Computed properties of ZrVC (R3m)

This crystal was derived from ZrTiC (R3m; itself made from Ti2C by substitution) by replacing Ti by V.

Method
PBEsol: plane-wave DFT, gave the structure
SevenNet-l3i5: machine-learned potential, relaxed for itself

Computing times, on virtual CPUs of a shared Intel Xeon (Granite Rapids) server
Method | k-points | One run
PBEsol | 13×13×13 | 37 s on 1 CPU
r2SCAN | 13×13×13 | 62 s on 1 CPU
SevenNet-l3i5 | n/a | under 1 s on 1 CPU
One run is the wall time to compute the 3-atom cell from scratch, at fixed geometry with those k-points, plus any analysis of its bands, orbitals and charges, which differs between methods.

The formation energy's elemental references include diamond-cubic C. The plasma energy is the unscreened one, from the bands' slopes on the Fermi surface, which was sampled on a fine grid of its own, and not on the k-mesh. It is not the plasmon's energy, which is shifted by transitions between bands. Among metals that have been measured, Drude fits to optical data mostly come within 10% of such values for simple and noble metals. They are up to about 40% lower for transition metals and their compounds, and lower still for strongly correlated ones. The mean over directions is a root mean square. The resistivity is only the part that phonons cause in a perfect, ordered crystal, by the Boltzmann equation with harmonic phonons and no thermal expansion. In tests, half of 39 compounds measured 1.2 to 2 times PBEsol's, in part from their defects. A third measured more, carbides often several times as much, and a few somewhat less. The mean over directions is the inverse of the mean conductivity, and is near a polycrystal's value.

Structure
data_ZrVC
_symmetry_space_group_name_H-M 'R3m'
_symmetry_Int_Tables_number 160
_cell_length_a 3.139
_cell_length_b 3.139
_cell_length_c 14.258
_cell_angle_alpha 90
_cell_angle_beta 90
_cell_angle_gamma 120
loop_
_atom_site_label
_atom_site_fract_x
_atom_site_fract_y
_atom_site_fract_z
C1 0 0 0.488
V1 0 0 0.7587
Zr1 0 0 0.2533

Properties
Formation energy (eV/atom): PBEsol gives −0.478, SevenNet-l3i5 gives −0.485
Volume per atom (Å³): PBEsol gives 13.52, SevenNet-l3i5 gives 13.96
Resistivity from phonons at 300 K (mean over directions), in μΩ cm: PBEsol gives 30.1
Drude plasma energy (mean over directions), in eV: PBEsol gives 4.39

It has no band gap in PBEsol, and the states at the Fermi level are mainly V d and Zr d.

Stability
At 0 K, PBEsol finds no imaginary vibration in a supercell of 81 atoms.